Relaxed structures: RuIrGa2

In RuIrGa2, every Ir atom was replaced by Cu or Zn. Each began in the structure of RuIrGa2, and the atoms and the lattice relaxed within its symmetry.

RuIrGa2 (P4/mmm), relaxed in PBEsol (our DFT code):
{"group": "P4/mmm", "cell": {"a": 4.236, "c": 3.011}, "sites": [["Ga", "2e", 0, 0.5, 0.5], ["Ir", "1c", 0.5, 0.5, 0], ["Ru", "1a", 0, 0, 0]]}

RuIrGa2 (P4/mmm), relaxed in AM05 (VASP):
{"group": "P4/mmm", "cell": {"a": 4.23, "c": 3.007}, "sites": [["Ga", "2e", 0, 0.5, 0.5], ["Ir", "1c", 0.5, 0.5, 0], ["Ru", "1a", 0, 0, 0]]}

RuIrGa2 (P4/mmm), relaxed in GAM (VASP):
{"group": "P4/mmm", "cell": {"a": 4.279, "c": 3.041}, "sites": [["Ga", "2e", 0, 0.5, 0.5], ["Ir", "1c", 0.5, 0.5, 0], ["Ru", "1a", 0, 0, 0]]}

RuCuGa2 (P4/mmm), unstable to distortion according to a learned potential, relaxed in AM05 (VASP):
{"group": "P4/mmm", "cell": {"a": 4.172, "c": 3.027}, "sites": [["Cu", "1c", 0.5, 0.5, 0], ["Ga", "2e", 0, 0.5, 0.5], ["Ru", "1a", 0, 0, 0]]}

RuCuGa2 (P4/mmm), unstable to distortion according to a learned potential, relaxed in GAM (VASP):
{"group": "P4/mmm", "cell": {"a": 4.234, "c": 3.067}, "sites": [["Cu", "1c", 0.5, 0.5, 0], ["Ga", "2e", 0, 0.5, 0.5], ["Ru", "1a", 0, 0, 0]]}

RuZnGa2 (P4/mmm), unstable to distortion according to a learned potential, relaxed in AM05 (VASP):
{"group": "P4/mmm", "cell": {"a": 4.031, "c": 3.404}, "sites": [["Ga", "2e", 0, 0.5, 0.5], ["Ru", "1a", 0, 0, 0], ["Zn", "1c", 0.5, 0.5, 0]]}

RuZnGa2 (P4/mmm), unstable to distortion according to a learned potential, relaxed in GAM (VASP):
{"group": "P4/mmm", "cell": {"a": 4.075, "c": 3.466}, "sites": [["Ga", "2e", 0, 0.5, 0.5], ["Ru", "1a", 0, 0, 0], ["Zn", "1c", 0.5, 0.5, 0]]}

RuZnGa2 (P4/mmm), unstable to distortion according to a learned potential, relaxed in r2SCAN (our DFT code) (doubtful: it relaxed to a cell whose proportions differ from the given one's by over 8%):
{"group": "P4/mmm", "cell": {"a": 3.872, "c": 3.723}, "sites": [["Ga", "2e", 0, 0.5, 0.5], ["Ru", "1a", 0, 0, 0], ["Zn", "1c", 0.5, 0.5, 0]]}

RuCuGa2 (P4/mmm), held on the lattice of RuIrGa2, relaxed in PBEsol (our DFT code):
{"group": "P4/mmm", "cell": {"a": 4.236, "c": 3.011}, "sites": [["Cu", "1c", 0.5, 0.5, 0], ["Ga", "2e", 0, 0.5, 0.5], ["Ru", "1a", 0, 0, 0]]}

RuCuGa2 (P4/mmm), held on the lattice of RuIrGa2, relaxed in AM05 (VASP):
{"group": "P4/mmm", "cell": {"a": 4.23, "c": 3.007}, "sites": [["Cu", "1c", 0.5, 0.5, 0], ["Ga", "2e", 0, 0.5, 0.5], ["Ru", "1a", 0, 0, 0]]}

RuCuGa2 (P4/mmm), held on the lattice of RuIrGa2, relaxed in GAM (VASP):
{"group": "P4/mmm", "cell": {"a": 4.279, "c": 3.041}, "sites": [["Cu", "1c", 0.5, 0.5, 0], ["Ga", "2e", 0, 0.5, 0.5], ["Ru", "1a", 0, 0, 0]]}
